Relaxed structures: InGa3As4

In InGa3As4, one In atom in 4 was replaced by Zn, Sn or Hg. All runs used one cell of 32 atoms, in which the atoms and the lattice relaxed.

InGa3As4 (Amm2), relaxed in r2SCAN+rVV10:
{"group": "Amm2", "cell": {"a": 4.066, "b": 8.153, "c": 11.526}, "sites": [["As", "2b", 0.5, 0, 0.1354], ["As", "2b", 0.5, 0, 0.625], ["As", "4d", 0, 0.2403, 0.3702], ["Ga", "2a", 0, 0, 0.4997], ["Ga", "4e", 0.5, 0.25, 0.2501], ["In", "2a", 0, 0, 0.9993]]}

Zn substituting for In in InGa3As4 (Amm2), 1 in 4, relaxed in r2SCAN:
{"group": "Imm2", "cell": {"a": 8.136, "b": 16.166, "c": 11.548}, "sites": [["As", "4c", 0.2399, 0, 0.3697], ["As", "4c", 0.2468, 0, 0.8786], ["As", "4d", 0, 0.1171, 0.1277], ["As", "4d", 0, 0.125, 0.626], ["As", "4d", 0, 0.375, 0.1382], ["As", "4d", 0, 0.3756, 0.6246], ["As", "8e", 0.2401, 0.2494, 0.3697], ["Ga", "2a", 0, 0, 0.5002], ["Ga", "2b", 0, 0.5, 0.4962], ["Ga", "4d", 0, 0.2501, 0.4999], ["Ga", "8e", 0.2462, 0.1247, 0.2465], ["Ga", "8e", 0.2486, 0.1225, 0.7532], ["In", "2b", 0, 0.5, 0.9988], ["In", "4d", 0, 0.2485, 0.0004], ["Zn", "2a", 0, 0, 0.9968]]}

Zn substituting for In in InGa3As4 (Amm2), 1 in 4, relaxed in PBE:
{"group": "Imm2", "cell": {"a": 8.248, "b": 16.383, "c": 11.699}, "sites": [["As", "4c", 0.2401, 0, 0.3698], ["As", "4c", 0.2464, 0, 0.8788], ["As", "4d", 0, 0.1171, 0.1275], ["As", "4d", 0, 0.125, 0.626], ["As", "4d", 0, 0.375, 0.1378], ["As", "4d", 0, 0.3756, 0.6247], ["As", "8e", 0.2404, 0.2496, 0.3699], ["Ga", "2a", 0, 0, 0.5003], ["Ga", "2b", 0, 0.5, 0.496], ["Ga", "4d", 0, 0.2502, 0.5], ["Ga", "8e", 0.2461, 0.1249, 0.2465], ["Ga", "8e", 0.2487, 0.1225, 0.7531], ["In", "2b", 0, 0.5, 0.9987], ["In", "4d", 0, 0.2484, 0.0004], ["Zn", "2a", 0, 0, 0.9967]]}

Zn substituting for In in InGa3As4 (Amm2), 1 in 4, relaxed in r2SCAN+rVV10:
{"group": "Imm2", "cell": {"a": 8.105, "b": 16.1, "c": 11.504}, "sites": [["As", "4c", 0.2399, 0, 0.3696], ["As", "4c", 0.2466, 0, 0.8787], ["As", "4d", 0, 0.117, 0.1276], ["As", "4d", 0, 0.125, 0.6259], ["As", "4d", 0, 0.375, 0.1384], ["As", "4d", 0, 0.3756, 0.6246], ["As", "8e", 0.2401, 0.2494, 0.3697], ["Ga", "2a", 0, 0, 0.5002], ["Ga", "2b", 0, 0.5, 0.4962], ["Ga", "4d", 0, 0.2501, 0.4999], ["Ga", "8e", 0.2463, 0.1248, 0.2464], ["Ga", "8e", 0.2483, 0.1225, 0.7533], ["In", "2b", 0, 0.5, 0.9988], ["In", "4d", 0, 0.2485, 0.0004], ["Zn", "2a", 0, 0, 0.9967]]}

Sn substituting for In in InGa3As4 (Amm2), 1 in 4, relaxed in r2SCAN:
{"group": "Imm2", "cell": {"a": 8.227, "b": 16.389, "c": 11.596}, "sites": [["As", "4c", 0.2372, 0.5, 0.3699], ["As", "4c", 0.2399, 0, 0.371], ["As", "4d", 0, 0.1249, 0.6247], ["As", "4d", 0, 0.1258, 0.1347], ["As", "4d", 0, 0.3743, 0.6248], ["As", "4d", 0, 0.3753, 0.137], ["As", "8e", 0.2388, 0.2491, 0.3699], ["Ga", "2a", 0, 0, 0.5002], ["Ga", "2b", 0, 0.5, 0.5041], ["Ga", "4d", 0, 0.2495, 0.4999], ["Ga", "8e", 0.2476, 0.3761, 0.7503], ["Ga", "8e", 0.2482, 0.1266, 0.7497], ["In", "2b", 0, 0.5, 0.9997], ["In", "4d", 0, 0.2519, 0.997], ["Sn", "2a", 0, 0, 0.9986]]}

Sn substituting for In in InGa3As4 (Amm2), 1 in 4, relaxed in PBE:
{"group": "Imm2", "cell": {"a": 8.337, "b": 16.613, "c": 11.747}, "sites": [["As", "4c", 0.2379, 0.5, 0.3699], ["As", "4c", 0.2403, 0, 0.3712], ["As", "4d", 0, 0.125, 0.6244], ["As", "4d", 0, 0.1261, 0.1346], ["As", "4d", 0, 0.3743, 0.6247], ["As", "4d", 0, 0.3754, 0.1371], ["As", "8e", 0.2392, 0.249, 0.37], ["Ga", "2a", 0, 0, 0.5001], ["Ga", "2b", 0, 0.5, 0.5042], ["Ga", "4d", 0, 0.2495, 0.4997], ["Ga", "8e", 0.2473, 0.3762, 0.7502], ["Ga", "8e", 0.2476, 0.1267, 0.7496], ["In", "2b", 0, 0.5, 0.9999], ["In", "4d", 0, 0.2521, 0.9971], ["Sn", "2a", 0, 0, 0.9992]]}

Sn substituting for In in InGa3As4 (Amm2), 1 in 4, relaxed in r2SCAN+rVV10:
{"group": "Imm2", "cell": {"a": 8.197, "b": 16.32, "c": 11.547}, "sites": [["As", "4c", 0.2369, 0.5, 0.3699], ["As", "4c", 0.2397, 0, 0.3709], ["As", "4d", 0, 0.1249, 0.6248], ["As", "4d", 0, 0.1259, 0.1347], ["As", "4d", 0, 0.3743, 0.6249], ["As", "4d", 0, 0.3754, 0.1371], ["As", "8e", 0.2387, 0.2491, 0.3698], ["Ga", "2a", 0, 0, 0.5004], ["Ga", "2b", 0, 0.5, 0.5042], ["Ga", "4d", 0, 0.2494, 0.5], ["Ga", "8e", 0.2476, 0.3761, 0.7502], ["Ga", "8e", 0.2481, 0.1266, 0.7497], ["In", "2b", 0, 0.5, 0.9995], ["In", "4d", 0, 0.252, 0.9969], ["Sn", "2a", 0, 0, 0.9984]]}

Hg substituting for In in InGa3As4 (Amm2), 1 in 4, relaxed in r2SCAN:
{"group": "Imm2", "cell": {"a": 8.179, "b": 16.231, "c": 11.622}, "sites": [["As", "4c", 0.2402, 0.5, 0.3698], ["As", "4c", 0.2406, 0, 0.3708], ["As", "4d", 0, 0.1224, 0.1375], ["As", "4d", 0, 0.1251, 0.6253], ["As", "4d", 0, 0.3736, 0.134], ["As", "4d", 0, 0.3754, 0.6256], ["As", "8e", 0.2405, 0.251, 0.3709], ["Ga", "2a", 0, 0, 0.5001], ["Ga", "2b", 0, 0.5, 0.498], ["Ga", "4d", 0, 0.2505, 0.5001], ["Ga", "8e", 0.2489, 0.3759, 0.2495], ["Ga", "8e", 0.2494, 0.1255, 0.2504], ["Hg", "2a", 0, 0, 0.9944], ["In", "2b", 0, 0.5, 0.9992], ["In", "4d", 0, 0.2465, 0.9993]]}

Hg substituting for In in InGa3As4 (Amm2), 1 in 4, relaxed in PBE:
{"group": "Imm2", "cell": {"a": 8.287, "b": 16.471, "c": 11.789}, "sites": [["As", "4c", 0.2406, 0, 0.3708], ["As", "4c", 0.2407, 0.5, 0.3698], ["As", "4d", 0, 0.1224, 0.1369], ["As", "4d", 0, 0.1251, 0.6252], ["As", "4d", 0, 0.3737, 0.1336], ["As", "4d", 0, 0.3754, 0.6257], ["As", "8e", 0.2406, 0.2511, 0.3711], ["Ga", "2a", 0, 0, 0.5002], ["Ga", "2b", 0, 0.5, 0.4986], ["Ga", "4d", 0, 0.2505, 0.5002], ["Ga", "8e", 0.2489, 0.3759, 0.2494], ["Ga", "8e", 0.2493, 0.1256, 0.2505], ["Hg", "2a", 0, 0, 0.995], ["In", "2b", 0, 0.5, 0.9989], ["In", "4d", 0, 0.2467, 0.9994]]}

Hg substituting for In in InGa3As4 (Amm2), 1 in 4, relaxed in r2SCAN+rVV10:
{"group": "Imm2", "cell": {"a": 8.148, "b": 16.163, "c": 11.576}, "sites": [["As", "4c", 0.2401, 0.5, 0.3698], ["As", "4c", 0.2406, 0, 0.3709], ["As", "4d", 0, 0.1222, 0.1377], ["As", "4d", 0, 0.1251, 0.6252], ["As", "4d", 0, 0.3735, 0.1341], ["As", "4d", 0, 0.3754, 0.6255], ["As", "8e", 0.2405, 0.251, 0.3709], ["Ga", "2a", 0, 0, 0.5], ["Ga", "2b", 0, 0.5, 0.4981], ["Ga", "4d", 0, 0.2504, 0.5001], ["Ga", "8e", 0.2491, 0.3759, 0.2495], ["Ga", "8e", 0.2497, 0.1255, 0.2504], ["Hg", "2a", 0, 0, 0.9942], ["In", "2b", 0, 0.5, 0.9993], ["In", "4d", 0, 0.2464, 0.9993]]}
